C10H12Cl2AgN4O2 (P-1)

This crystal was derived from C10H12Cl2CuN4O2 (P-1) by replacing Cu by Ag.

How was it computed?
The DFT code relaxed the cell in r2SCAN+D3(BJ), with the DFT code's soft PAW datasets, plane waves to 500 eV, Gaussian smearing of 0.1 eV.

Computing times, on virtual CPUs of a shared AMD EPYC server
Method | k-points | One run
r2SCAN+D3(BJ) | 9×5×3 | 3.7 min on 1 CPU
r2SCAN | 9×5×3 | 1.9 min on 1 CPU
HSE06+D3(BJ) | 9×5×3 | 1.8 min on 8 CPUs
One run is the wall time to compute the 31-atom cell from scratch, at fixed geometry with those k-points, plus any analysis of its bands, orbitals and charges, which differs between methods.

The formation energy's elemental references include diamond-cubic C. The density of states is a broadened average over interpolated bands, and can be 20% or more from the value at the Fermi level itself. A review of the runs doubts the band gap and density of states, as a missing or small moment may come from starting with too little spin, or none.

Where are the atoms?
The crystal is triclinic, P-1 (No. 2), with a = 3.781 Å, b = 7.375 Å, c = 11.599 Å, α = 91.1°, β = 92.1°, γ = 97.5°. Its sites are H 2i (0.593, 0.417, 0.2458), 2i (0.295, 0.035, 0.2487), 2i (0.649, 0.607, 0.0699), 2i (0.563, 0.293, 0.4370), 2i (0.885, 0.152, 0.3901), 2i (0.024, 0.360, 0.4699); C 2i (0.524, 0.555, 0.2481), 2i (0.638, 0.103, 0.7509), 2i (0.328, 0.788, 0.3469), 2i (0.555, 0.658, 0.1496), 2i (0.184, 0.756, 0.5425); N 2i (0.410, 0.619, 0.3469), 2i (0.473, 0.829, 0.1526); O 2i (0.792, 0.136, 0.5596); Cl 2i (0.956, 0.223, 0.1014); Ag 1d (1/2, 0, 0).

What does the calculation predict?
Property | r2SCAN+D3(BJ)
Formation energy (eV/atom) | −0.203
Volume per atom (Å³) | 10.33
Density of states within 0.4 eV of E_F (states/eV per atom) | 0.09

It has no band gap in r2SCAN+D3(BJ), and the states at the Fermi level are mainly Ag d and Cl p. It has none in HSE06+D3(BJ) either.